Relaxed structures: Ba2ZnAs2

In Ba2ZnAs2, one Zn atom in 6 was replaced by Ga or Au. All runs used one cell of 30 atoms, in which the atoms and the lattice relaxed.

Ba2ZnAs2 (C2/c), relaxed in PBEsol (VASP):
{"group": "C2/c", "cell": {"a": 9.423, "b": 13.347, "c": 6.502, "beta": 133.61}, "sites": [["As", "8f", 0.2026, 0.1079, 0.2025], ["Ba", "8f", 0.1978, 0.3616, 0.1978], ["Zn", "4e", 0, 0, 0.25]]}

Ga substituting for Zn in Ba2ZnAs2 (C2/c), 1 in 6, spin-polarized, relaxed in PBEsol (VASP):
{"group": "C2", "cell": {"a": 9.43, "b": 13.334, "c": 14.703, "beta": 106.15}, "sites": [["As", "4c", 0.0484, 0.6396, 0.1492], ["As", "4c", 0.0525, 0.3596, 0.6508], ["As", "4c", 0.1147, 0.1406, 0.1831], ["As", "4c", 0.1173, 0.8594, 0.6834], ["As", "4c", 0.2148, 0.8585, 0.9838], ["As", "4c", 0.2179, 0.1423, 0.4841], ["Ba", "4c", 0.0479, 0.3869, 0.1499], ["Ba", "4c", 0.0491, 0.6124, 0.6481], ["Ba", "4c", 0.1184, 0.1125, 0.6834], ["Ba", "4c", 0.1187, 0.8894, 0.1872], ["Ba", "4c", 0.2118, 0.1096, 0.9831], ["Ba", "4c", 0.2151, 0.8893, 0.4831], ["Ga", "2a", 0, 0.7487, 0], ["Zn", "2b", 0, 0.2513, 0.5], ["Zn", "4c", 0.1656, 0.2503, 0.3338], ["Zn", "4c", 0.1681, 0.7495, 0.8322]]}

Au substituting for Zn in Ba2ZnAs2 (C2/c), 1 in 6, spin-polarized, relaxed in PBEsol (VASP):
{"group": "C2", "cell": {"a": 9.433, "b": 13.39, "c": 14.706, "beta": 105.88}, "sites": [["As", "4c", 0.0515, 0.3565, 0.6498], ["As", "4c", 0.0516, 0.6409, 0.1575], ["As", "4c", 0.1138, 0.1427, 0.1834], ["As", "4c", 0.1149, 0.8569, 0.6802], ["As", "4c", 0.2176, 0.1414, 0.484], ["As", "4c", 0.2257, 0.8618, 0.9807], ["Au", "2a", 0, 0.7511, 0], ["Ba", "4c", 0.0474, 0.3897, 0.1504], ["Ba", "4c", 0.0493, 0.6107, 0.6485], ["Ba", "4c", 0.1165, 0.8879, 0.1836], ["Ba", "4c", 0.1185, 0.1101, 0.684], ["Ba", "4c", 0.2154, 0.8875, 0.482], ["Ba", "4c", 0.216, 0.114, 0.9837], ["Zn", "2b", 0, 0.2486, 0.5], ["Zn", "4c", 0.1661, 0.2494, 0.3336], ["Zn", "4c", 0.1676, 0.7507, 0.8319]]}
